Crystal record: Hg3CdSe2Te2 (Pmm2)

Hg3CdSe2Te2 was modelled from Hg3ZnSe2Te2 (Pmm2; itself made from HgTe by substitution) by replacing Zn by Cd.

Structure relaxed by PBEsol in our DFT code. Also run on that structure: the hybrid HSE06 (VASP).

Computing times, on virtual CPUs of a shared AMD EPYC server
Method | k-points | One run
PBEsol (our DFT code) | 6×3×4 | 49 s on 1 CPU
r2SCAN (our DFT code) | 6×3×4 | 73 s on 1 CPU
HSE06 (VASP) | 3×2×2 | not given
One run is the wall time to compute the 8-atom cell from scratch, at fixed geometry with those k-points, plus any analysis of its bands, orbitals and charges, which differs between methods.

Spin-orbit coupling is left out of the properties listed below, though the crystal holds Hg and Te. For the thermal conductivity, force constants were fitted to randomly displaced supercells, with k-meshes of their own, for the phonons' Boltzmann equation with three-phonon, four-phonon and isotope scattering. The crystal is perfect, ordered and at its 0 K volume, and conduction and scattering by electrons are left out. With PBEsol, half of about 90 measured crystals came within a fifth and nine in ten within a factor of 1.7, not counting the softest and most anharmonic, for which no value is given. Heat that tunnels between modes is added, by Wigner's formula. Where a gap was too narrow for Born charges, long-range dipole forces are left out, which in tests changed a value by up to about 10%. A random alloy can conduct several times less than an ordered one, and tens of times less if its masses differ widely. A learned potential lacks long-range dipole forces, and is typically 10 to 25% from DFT.

The crystal is orthorhombic, Pmm2 (No. 25), with a = 4.475 Å, b = 8.944 Å, c = 6.293 Å. Its sites are Cd 1a (0, 0, 0.979); Se 1d (1/2, 1/2, 0.752), 1c (1/2, 0, 0.752); Te 2g (0, 0.248, 0.250); Hg 1b (0, 1/2, 0.988), 2h (1/2, 0.251, 0.516).

Band gap (eV): PBEsol gives 0.00, HSE06 gives 0.22
Formation energy (eV/atom): PBEsol gives −0.238
Volume per atom (Å³): PBEsol gives 31.48
Mean lattice thermal conductivity at 300 K (W/(m K)): PBEsol gives 0.739

It has no band gap in PBEsol.

At 0 K, PBEsol finds no imaginary vibration at the zone centre.